Relaxed structures: NbRh7

In NbRh7, every Rh atom was replaced by Ni, Cu or Pt. Each began in the structure of NbRh7, and the atoms and the lattice relaxed within its symmetry.

NbRh7 (Fm-3m), relaxed in PBEsol (Quantum ESPRESSO):
{"group": "Fm-3m", "cell": {"a": 7.633}, "sites": [["Nb", "4a", 0, 0, 0], ["Rh", "4b", 0, 0, 0.5], ["Rh", "24d", 0, 0.25, 0.25]]}

NbRh7 (Fm-3m), relaxed in AM05 (ABINIT):
{"group": "Fm-3m", "cell": {"a": 7.619}, "sites": [["Nb", "4a", 0, 0, 0], ["Rh", "4b", 0, 0, 0.5], ["Rh", "24d", 0, 0.25, 0.25]]}

NbRh7 (Fm-3m), relaxed in TM (VASP):
{"group": "Fm-3m", "cell": {"a": 7.669}, "sites": [["Nb", "4a", 0, 0, 0], ["Rh", "4b", 0, 0, 0.5], ["Rh", "24d", 0, 0.25, 0.25]]}

NbNi7 (Fm-3m), spin-polarized, relaxed in TM (VASP):
{"group": "Fm-3m", "cell": {"a": 7.115}, "sites": [["Nb", "4a", 0, 0, 0], ["Ni", "4b", 0, 0, 0.5], ["Ni", "24d", 0, 0.25, 0.25]]}

NbCu7 (Fm-3m), spin-polarized, relaxed in PBEsol (Quantum ESPRESSO):
{"group": "Fm-3m", "cell": {"a": 7.343}, "sites": [["Cu", "4b", 0, 0, 0.5], ["Cu", "24d", 0, 0.25, 0.25], ["Nb", "4a", 0, 0, 0]]}

NbCu7 (Fm-3m), spin-polarized, relaxed in TM (VASP):
{"group": "Fm-3m", "cell": {"a": 7.356}, "sites": [["Cu", "4b", 0, 0, 0.5], ["Cu", "24d", 0, 0.25, 0.25], ["Nb", "4a", 0, 0, 0]]}

NbPt7 (Fm-3m), relaxed in AM05 (ABINIT):
{"group": "Fm-3m", "cell": {"a": 7.865}, "sites": [["Nb", "4a", 0, 0, 0], ["Pt", "4b", 0, 0, 0.5], ["Pt", "24d", 0, 0.25, 0.25]]}

NbPt7 (Fm-3m), relaxed in TM (VASP):
{"group": "Fm-3m", "cell": {"a": 7.877}, "sites": [["Nb", "4a", 0, 0, 0], ["Pt", "4b", 0, 0, 0.5], ["Pt", "24d", 0, 0.25, 0.25]]}

NbNi7 (Fm-3m), held on the lattice of NbRh7, spin-polarized, relaxed in PBEsol (Quantum ESPRESSO):
{"group": "Fm-3m", "cell": {"a": 7.633}, "sites": [["Nb", "4a", 0, 0, 0], ["Ni", "4b", 0, 0, 0.5], ["Ni", "24d", 0, 0.25, 0.25]]}

NbNi7 (Fm-3m), held on the lattice of NbRh7, spin-polarized, relaxed in TM (VASP):
{"group": "Fm-3m", "cell": {"a": 7.669}, "sites": [["Nb", "4a", 0, 0, 0], ["Ni", "4b", 0, 0, 0.5], ["Ni", "24d", 0, 0.25, 0.25]]}
